Triclinic CsHHfF6 from first principles

This crystal was modelled from TlHSnF6 (P1) by replacing Sn by Hf, then replacing Tl by Cs. Relaxed with PBEsol (GPAW) in place of PBEsol (our DFT code), this cell has proportions that differ by 3%, so its geometry is uncertain.

Method
Our DFT code relaxed the cell in PBEsol, with our DFT code's soft PAW datasets, plane waves to 420 eV, Gaussian smearing of 0.02 eV. That geometry also served for r2SCAN (GPAW). A copy was also relaxed with the hybrid HSE06 (our DFT code).

Computing times, on virtual CPUs of a shared AMD EPYC server
Method | k-points | One run
PBEsol (our DFT code) | 6×5×5 | 68 s on 1 CPU
v2-sregTM (VASP) | 6×5×5 | not given
r2SCAN (GPAW) | 6×5×5 | not given
HSE12 (our DFT code) | 3×3×3 | 74 s on 1 CPU
HSE06 (our DFT code) | 3×3×3 | 89 s on 1 CPU
One run is the wall time to compute the 9-atom cell from scratch, at fixed geometry with those k-points, plus any analysis of its bands, orbitals and charges, which differs between methods. Semilocal runs correct the energies, forces and stresses of HSE12 (our DFT code) and HSE06 (our DFT code) for a coarse k-mesh, and a single run's time leaves them out.

The HSE06 k-mesh is coarse, which can put its gap about 0.05 eV off.

Structure
The crystal is triclinic (P1). Its primitive cell in fractional coordinates:
a, b, c = 5.133, 6.455, 5.516 Å; α, β, γ = 92.21°, 83.95°, 108.64°
H 0.2853 0.4986 0.3237
F 0.0658 0.451 0.2768
F 0.426 0.298 0.822
F 0.5133 0.5489 0.3738
F 0.5416 0.1412 0.3107
F 0.9282 0.6454 0.6815
F 0.8899 0.1667 0.671
Hf 0.7111 0.3613 0.5556
Cs 0.9969 0.9472 0.1053

Hf has 6 F at 1.92 to 2.20 Å.

Stability
At 0 K, PBEsol finds no imaginary vibration at the zone centre.

Properties
Band gap (eV): PBEsol gives 7.12, HSE06 gives 9.03, r2SCAN gives 7.93
Formation energy (eV/atom): PBEsol gives −3.118, HSE06 gives −3.232
Volume per atom (Å³): PBEsol gives 19.13, HSE06 gives 20.41
Mean static permittivity: PBEsol gives 8.2
Bulk modulus (GPa): PBEsol gives 5, HSE06 gives 5
Harmonic-mean electron mass (m_e): PBEsol gives 0.605, HSE06 gives 0.608, r2SCAN gives 0.630

In PBEsol the valence edge is mainly F p. In GPAW, PBEsol gives a volume per atom of 18.49 Å³. Local-orbital LDA in the program SIESTA has no result, as its relaxation didn't settle in 14 steps. Local-orbital PBEsol in the program CP2K has no result, as its relaxation didn't settle in 14 steps.